Relaxed structures: VPd4Cu3

In VPd4Cu3, one V atom in 4 was replaced by Cr, Nb or Mo. All runs used one cell of 32 atoms, in which the atoms and the lattice relaxed.

VPd4Cu3 (Pmma), relaxed in PBEsol:
{"group": "Pmma", "cell": {"a": 8.631, "b": 5.471, "c": 4.458}, "sites": [["Cu", "2b", 0, 0.5, 0], ["Cu", "2e", 0.25, 0, 0.6253], ["Cu", "2f", 0.25, 0.5, 0.6242], ["Pd", "4h", 0, 0.2496, 0.5], ["Pd", "4k", 0.25, 0.2509, 0.1177], ["V", "2a", 0, 0, 0]]}

Cr substituting for V in VPd4Cu3 (Pmma), 1 in 4, spin-polarized, relaxed in PBEsol (doubtful):
{"group": "C2/m", "cell": {"a": 8.903, "b": 10.98, "c": 8.635, "beta": 90.66}, "sites": [["Cr", "2c", 0, 0, 0.5], ["Cu", "4g", 0, 0.25, 0], ["Cu", "4h", 0, 0.2485, 0.5], ["Cu", "4i", 0.1892, 0, 0.7495], ["Cu", "4i", 0.1901, 0.5, 0.7502], ["Cu", "8j", 0.1889, 0.2487, 0.7484], ["Pd", "8j", 0.0563, 0.3749, 0.2493], ["Pd", "8j", 0.0587, 0.1258, 0.2468], ["Pd", "8j", 0.2466, 0.3753, 0.501], ["Pd", "8j", 0.249, 0.375, 0.0007], ["V", "2a", 0, 0, 0], ["V", "2b", 0, 0.5, 0], ["V", "2d", 0, 0.5, 0.5]]}

Nb substituting for V in VPd4Cu3 (Pmma), 1 in 4, spin-polarized, relaxed in PBEsol (doubtful):
{"group": "C2/m", "cell": {"a": 8.967, "b": 10.965, "c": 8.668, "beta": 90.01}, "sites": [["Cu", "4g", 0, 0.2508, 0], ["Cu", "4h", 0, 0.2496, 0.5], ["Cu", "4i", 0.187, 0.5, 0.2496], ["Cu", "4i", 0.1879, 0, 0.2489], ["Cu", "8j", 0.1867, 0.2486, 0.2491], ["Nb", "2c", 0, 0, 0.5], ["Pd", "8j", 0.0585, 0.3748, 0.7499], ["Pd", "8j", 0.0614, 0.1271, 0.753], ["Pd", "8j", 0.2466, 0.3739, 0.4996], ["Pd", "8j", 0.2491, 0.3753, 0.9997], ["V", "2a", 0, 0, 0], ["V", "2b", 0, 0.5, 0], ["V", "2d", 0, 0.5, 0.5]]}

Nb substituting for V in VPd4Cu3 (Pmma), 1 in 4, spin-polarized, relaxed in r2SCAN (doubtful):
{"group": "C2/m", "cell": {"a": 8.834, "b": 11.436, "c": 8.684, "beta": 91.49}, "sites": [["Cu", "4g", 0, 0.251, 0], ["Cu", "4h", 0, 0.2497, 0.5], ["Cu", "4i", 0.2083, 0.5, 0.2503], ["Cu", "4i", 0.2083, 0, 0.2494], ["Cu", "8j", 0.2046, 0.2499, 0.2467], ["Nb", "2c", 0, 0, 0.5], ["Pd", "8j", 0.041, 0.3743, 0.7487], ["Pd", "8j", 0.0419, 0.1274, 0.7502], ["Pd", "8j", 0.2489, 0.3725, 0.5009], ["Pd", "8j", 0.2497, 0.3747, 0.9999], ["V", "2a", 0, 0, 0], ["V", "2b", 0, 0.5, 0], ["V", "2d", 0, 0.5, 0.5]]}

Mo substituting for V in VPd4Cu3 (Pmma), 1 in 4, spin-polarized, relaxed in PBEsol:
{"group": "C2/m", "cell": {"a": 8.977, "b": 10.904, "c": 8.663, "beta": 90.26}, "sites": [["Cu", "4g", 0, 0.2507, 0], ["Cu", "4h", 0, 0.2477, 0.5], ["Cu", "4i", 0.1841, 0, 0.7486], ["Cu", "4i", 0.1842, 0.5, 0.7516], ["Cu", "8j", 0.1851, 0.2493, 0.7503], ["Mo", "2c", 0, 0, 0.5], ["Pd", "8j", 0.0609, 0.3746, 0.2502], ["Pd", "8j", 0.0629, 0.126, 0.247], ["Pd", "8j", 0.2469, 0.3746, 0.5015], ["Pd", "8j", 0.2496, 0.3752, 0.0011], ["V", "2a", 0, 0, 0], ["V", "2b", 0, 0.5, 0], ["V", "2d", 0, 0.5, 0.5]]}

Mo substituting for V in VPd4Cu3 (Pmma), 1 in 4, spin-polarized, relaxed in r2SCAN (doubtful):
{"group": "C2/m", "cell": {"a": 8.982, "b": 11.119, "c": 8.72, "beta": 90.01}, "sites": [["Cu", "4g", 0, 0.2505, 0], ["Cu", "4h", 0, 0.248, 0.5], ["Cu", "4i", 0.1926, 0, 0.7479], ["Cu", "4i", 0.1931, 0.5, 0.7511], ["Cu", "8j", 0.1906, 0.25, 0.7513], ["Mo", "2c", 0, 0, 0.5], ["Pd", "8j", 0.055, 0.3744, 0.2505], ["Pd", "8j", 0.0557, 0.126, 0.2489], ["Pd", "8j", 0.2487, 0.3739, 0.5007], ["Pd", "8j", 0.25, 0.3749, 0.0009], ["V", "2a", 0, 0, 0], ["V", "2b", 0, 0.5, 0], ["V", "2d", 0, 0.5, 0.5]]}
